Relaxed structures: HfWTe8

In HfWTe8, every Hf atom was replaced by Ti or Zr. Each began in the structure of HfWTe8, and the atoms and the lattice relaxed within its symmetry.

HfWTe8 (P422), relaxed in PBEsol (VASP):
{"group": "P422", "cell": {"a": 6.478, "c": 6.857}, "sites": [["Hf", "1b", 0, 0, 0.5], ["Te", "8p", 0.1452, 0.3256, 0.2375], ["W", "1a", 0, 0, 0]]}

TiWTe8 (P422), relaxed in PBEsol (VASP):
{"group": "P422", "cell": {"a": 6.447, "c": 6.738}, "sites": [["Te", "8p", 0.1447, 0.3222, 0.2449], ["Ti", "1b", 0, 0, 0.5], ["W", "1a", 0, 0, 0]]}

TiWTe8 (P422), held on the lattice of HfWTe8, relaxed in PBEsol (VASP):
{"group": "P422", "cell": {"a": 6.478, "c": 6.857}, "sites": [["Te", "8p", 0.1424, 0.3198, 0.2444], ["Ti", "1b", 0, 0, 0.5], ["W", "1a", 0, 0, 0]]}
